Computed properties of YZrSb (P4/nmm)

YZrSb was built from YHfSb (P4/nmm) by replacing Hf by Zr.

How was it computed?
r2SCAN: meta-GGA DFT, gave the structure
HSE06: hybrid DFT, relaxed for itself

Computing times, on virtual CPUs of a shared AMD EPYC server
Method | k-points | One run
r2SCAN | 9×9×5 | 51 s on 1 CPU
r2SCAN+SOC | 9×9×5 | 1.7 min on 4 CPUs
HSE06 | 7×7×4 | 38 s on 4 CPUs
One run is the wall time to compute the 6-atom cell from scratch, at fixed geometry with those k-points, plus any analysis of its bands, orbitals and charges, which differs between methods.

The plasma energy is the unscreened one, from the bands' slopes on the Fermi surface, which was sampled on a fine grid of its own, and not on the k-mesh. It is not the plasmon's energy, which is shifted by transitions between bands. Among metals that have been measured, Drude fits to optical data mostly come within 10% of such values for simple and noble metals. They are up to about 40% lower for transition metals and their compounds, and lower still for strongly correlated ones. The mean over directions is a root mean square, and can be far from the value in any one direction: here the values in the basal plane and along c differ by a factor of up to 2.0. The resistivity is only the part that phonons cause in a perfect, ordered crystal, by the Boltzmann equation with harmonic phonons and no thermal expansion. In tests, half of 74 compounds measured 1.1 to 2 times r2SCAN's value, or 1.2 to 2.1 times PBEsol's, in part from their defects. A quarter measured more, carbides often several times as much, and a few about a third less than was computed. The mean over directions is the inverse of the mean conductivity, and is near a polycrystal's value. HSE06 tends to make a metal's bands too wide and its moments too large, so a GGA is often nearer to measurement.

What does the calculation predict?
Method | Formation energy (eV/atom) | Volume per atom (Å³) | Resistivity from phonons at 300 K (mean over directions), in μΩ cm | Drude plasma energy (mean over directions), in eV
r2SCAN | −0.969 | 25.52 | 43.6 | 3.32
HSE06 | −0.984 | 25.28 | n/a | n/a

It has no band gap in r2SCAN, and the states at the Fermi level are mainly Y d and Zr d. It has none in HSE06 either.

What has been measured?
A sample of this composition has been made, with a cell that fits I4/mmm (Morozkin et al., 2001).

What is known of its stability?
At 0 K, r2SCAN finds no imaginary vibration in a supercell of 108 atoms.

Where are the atoms?
The crystal is tetragonal (P4/nmm). Its primitive cell in POSCAR format:
YZrSb
1.0
4.3113 0 0
0 4.3113 0
0 0 8.2366
Y Sb Zr
2 2 2
Direct
0.5 0 0.3524
0 0.5 0.6476
0.5 0 0.7371
0 0.5 0.2629
0 0 0
0.5 0.5 0